Relaxed structures: Sc6GeSe2S3

In Sc6GeSe2S3, one Sc atom in 18 (site 2 of 2) was replaced by Zr, Lu or Hf. All runs used one cell of 36 atoms, in which the atoms and the lattice relaxed.

Zr substituting for Sc (site 2 of 2) in Sc6GeSe2S3 (C2/m), 1 in 18, relaxed in r2SCAN:
36
Lattice="-1.088 -5.6725 -6.1805 -1.0932 5.6745 -6.1815 8.7342 -0.0035 -6.1823" pbc="T T T"
Sc 4.48 0.033 -16.9
Sc 3.318 -1.813 -13.981
Sc 6.486 0.05 -14.044
Sc 3.349 1.816 -13.99
Ge 4.378 -0.009 -12.363
Sc 2.254 0.01 -10.75
Sc 5.399 1.817 -10.753
Sc -1.119 -1.79 -10.727
Sc 5.43 -1.836 -10.741
Zr -1.172 1.776 -10.646
S 0.002 -3.754 -9.273
S 6.509 -3.725 -9.251
S 3.277 -1.93 -9.277
S 0.025 -0.031 -9.259
S 6.555 0.001 -9.275
S 3.273 1.93 -9.275
S 6.55 3.737 -9.273
S 0.016 3.766 -9.262
Sc 7.694 -1.856 -7.828
Sc 1.126 -1.8 -7.824
Sc 4.275 -0.005 -7.804
Sc 1.109 1.814 -7.84
Sc 7.696 1.817 -7.799
Se 2.173 -3.775 -6.189
Se -1.086 -1.89 -6.186
Se 5.463 -1.875 -6.174
Ge 2.183 0.003 -6.185
Ge 8.725 -0.019 -6.195
Se -1.084 1.889 -6.166
Se 5.461 1.883 -6.188
Se 2.18 3.777 -6.185
Sc 3.231 -1.826 -4.556
Sc 0.093 -0.022 -4.567
Sc 3.234 1.817 -4.556
S 4.366 -0.003 -3.092
Sc 2.102 -0.006 -1.61

Zr substituting for Sc (site 2 of 2) in Sc6GeSe2S3 (C2/m), 1 in 18, relaxed in PBEsol:
36
Lattice="-1.0733 -5.5927 -6.1204 -1.0758 5.596 -6.123 8.6128 -0.0004 -6.1243" pbc="T T T"
Sc 4.394 0.028 -16.726
Sc 3.265 -1.804 -13.864
Sc 6.411 0.043 -13.912
Sc 3.291 1.811 -13.868
Ge 4.317 -0.007 -12.243
Sc 2.126 -3.783 -10.618
Sc -1.095 -1.788 -10.61
Sc 5.364 -1.824 -10.621
Sc 2.203 0.013 -10.631
Sc 5.338 1.814 -10.632
Sc 2.116 3.78 -10.62
Zr -1.133 1.782 -10.54
S 0.003 -3.704 -9.184
S 6.423 -3.685 -9.163
S 3.233 -1.895 -9.189
S 0.02 -0.027 -9.171
S 6.464 0.002 -9.187
S 3.228 1.899 -9.187
S 0.018 3.723 -9.172
S 6.462 3.696 -9.185
Sc 1.105 -1.791 -7.768
Sc 7.58 -1.841 -7.77
Sc 1.086 1.81 -7.78
Sc 4.236 -0.001 -7.748
Sc 7.577 1.812 -7.745
Se 2.142 -3.719 -6.13
Se -1.07 -1.861 -6.128
Se 5.388 -1.846 -6.117
Ge 2.153 0.005 -6.127
Ge 8.604 -0.013 -6.134
Se -1.067 1.863 -6.109
Se 5.386 1.858 -6.128
Se 2.15 3.724 -6.126
Sc 0.073 -0.021 -4.503
S 4.306 0 -3.061
Sc 2.091 -0.006 -1.614

Lu substituting for Sc (site 2 of 2) in Sc6GeSe2S3 (C2/m), 1 in 18, relaxed in r2SCAN:
36
Lattice="-1.0987 -5.6875 -6.1956 -1.0968 5.684 -6.1928 8.7444 -0.0001 -6.1873" pbc="T T T"
Sc 4.438 -0.017 -16.961
S 2.179 -0.002 -15.479
Sc 3.313 -1.828 -14.012
Sc 6.446 0 -14.009
Sc 3.309 1.82 -14.017
Se 1.087 -1.889 -12.381
Se 7.629 -1.862 -12.405
Ge 4.362 0 -12.385
Se 1.125 1.885 -12.394
Se 7.643 1.886 -12.387
Ge 7.631 5.654 -12.402
Sc -1.151 -1.841 -10.764
Sc 5.407 -1.816 -10.753
Lu -1.13 1.845 -10.783
Sc 5.421 1.818 -10.751
Sc 2.283 -0.011 -10.748
S 6.529 -3.755 -9.285
S -0.005 -3.747 -9.288
S 3.276 -1.937 -9.285
S 0.006 -0.02 -9.273
S 6.552 -0.003 -9.289
S 3.277 1.932 -9.283
S 6.552 3.749 -9.285
S 0.008 3.767 -9.27
Sc 1.147 -1.834 -7.812
Sc 7.678 -1.827 -7.827
Sc 4.286 -0.001 -7.813
Sc 1.145 1.822 -7.802
Sc 7.687 1.812 -7.825
Se 5.461 -1.899 -6.191
Ge 2.186 -0.004 -6.187
Se 5.463 1.893 -6.189
Sc 3.243 -1.812 -4.555
Sc 0.087 0.013 -4.558
Sc 3.234 1.821 -4.561
Sc 2.098 0.008 -1.628

Lu substituting for Sc (site 2 of 2) in Sc6GeSe2S3 (C2/m), 1 in 18, relaxed in PBEsol:
36
Lattice="-1.0839 -5.607 -6.1354 -1.0824 5.6037 -6.1326 8.6248 -0.0003 -6.1265" pbc="T T T"
Sc 4.358 -0.013 -16.777
S 2.147 -0.003 -15.328
Sc 6.375 0.006 -13.895
Se 1.072 -1.862 -12.26
Se 7.52 -1.828 -12.288
Ge 4.302 0.001 -12.265
Se 1.118 1.857 -12.274
Se 7.538 1.858 -12.264
Ge 7.522 5.568 -12.283
Lu -1.107 1.833 -10.669
Sc 2.116 -3.794 -10.634
Sc -1.125 -1.829 -10.642
Sc 5.343 -1.811 -10.633
Sc 2.229 -0.01 -10.626
Sc 5.355 1.812 -10.631
Sc 2.125 3.797 -10.626
S -0.006 -3.702 -9.197
S 6.437 -3.707 -9.197
S 3.23 -1.903 -9.195
S 0.007 -0.023 -9.179
S 6.462 -0.001 -9.198
S 3.232 1.897 -9.192
S 0.009 3.723 -9.176
S 6.463 3.701 -9.194
Sc 4.338 -3.79 -7.767
Sc 7.562 -1.825 -7.769
Sc 4.246 -0.003 -7.753
Sc 7.574 1.806 -7.759
Sc 4.341 3.789 -7.757
Sc 1.12 -1.831 -7.748
Sc 1.117 1.814 -7.744
Se 5.386 -1.871 -6.13
Ge 2.156 -0.003 -6.126
Se 5.387 1.865 -6.129
Sc 0.068 0.009 -4.498
Sc 2.091 0.011 -1.622

Hf substituting for Sc (site 2 of 2) in Sc6GeSe2S3 (C2/m), 1 in 18, relaxed in r2SCAN:
36
Lattice="-1.0875 -5.6692 -6.1754 -1.092 5.6705 -6.1758 8.7249 -0.0032 -6.1764" pbc="T T T"
Sc 4.47 0.021 -16.882
Sc 3.315 -1.813 -13.97
Sc 6.476 0.032 -14.021
Sc 3.349 1.813 -13.987
Ge 4.372 -0.005 -12.352
Sc -1.119 -1.796 -10.713
Sc 5.416 -1.829 -10.731
Sc 2.256 0.005 -10.737
Hf -1.175 1.753 -10.652
Sc 5.398 1.817 -10.737
S 3.274 -5.668 -9.262
S 0.004 -3.746 -9.262
S 6.532 -3.724 -9.256
S 3.275 -1.93 -9.266
S 0.012 -0.007 -9.264
S 6.547 0 -9.264
S 3.269 1.931 -9.267
S -0.004 3.734 -9.276
S 6.543 3.731 -9.261
Sc 1.121 -1.789 -7.832
Sc 7.686 -1.838 -7.807
Sc 4.27 0 -7.797
Sc 1.115 1.815 -7.825
Sc 7.686 1.818 -7.797
Se 2.149 -3.771 -6.17
Se -1.069 -1.908 -6.157
Se 5.454 -1.877 -6.171
Ge 2.18 0.003 -6.179
Se -1.084 1.887 -6.164
Se 5.457 1.881 -6.179
Se 2.176 3.779 -6.181
Ge -1.094 5.664 -6.181
Sc 0.094 -0.006 -4.555
Sc 3.228 1.818 -4.552
Sc 3.232 -1.816 -4.549
Sc 2.097 -0.011 -1.626

Hf substituting for Sc (site 2 of 2) in Sc6GeSe2S3 (C2/m), 1 in 18, relaxed in PBEsol:
36
Lattice="-1.0723 -5.5899 -6.1165 -1.0748 5.5925 -6.1184 8.6062 -0.0009 -6.1202" pbc="T T T"
Sc 4.388 0.018 -16.713
Sc 3.264 -1.804 -13.856
Sc 6.407 0.029 -13.893
Sc 3.291 1.809 -13.864
Ge 4.313 -0.003 -12.235
Sc 2.123 -3.779 -10.612
Sc -1.095 -1.793 -10.598
Sc 5.355 -1.817 -10.613
Sc 2.206 0.008 -10.621
Sc 5.339 1.813 -10.62
Sc 2.118 3.785 -10.61
Hf -1.137 1.764 -10.542
S 3.232 -5.587 -9.175
S 0.006 -3.698 -9.175
S 6.439 -3.684 -9.166
S 3.233 -1.895 -9.18
S 0.012 -0.008 -9.175
S 6.458 0.001 -9.179
S 3.226 1.9 -9.181
S 0.002 3.696 -9.186
S 6.457 3.692 -9.176
Sc 1.103 -1.781 -7.775
Sc 7.574 -1.828 -7.754
Sc 1.091 1.811 -7.768
Sc 4.233 0.003 -7.743
Sc 7.569 1.812 -7.745
Se 2.121 -3.717 -6.117
Se -1.054 -1.878 -6.105
Se 5.381 -1.849 -6.115
Ge 2.151 0.004 -6.123
Ge 8.604 -0.006 -6.125
Se -1.068 1.862 -6.107
Se 5.384 1.857 -6.121
Se 2.148 3.726 -6.123
Sc 0.074 -0.008 -4.495
Sc 2.086 -0.014 -1.63
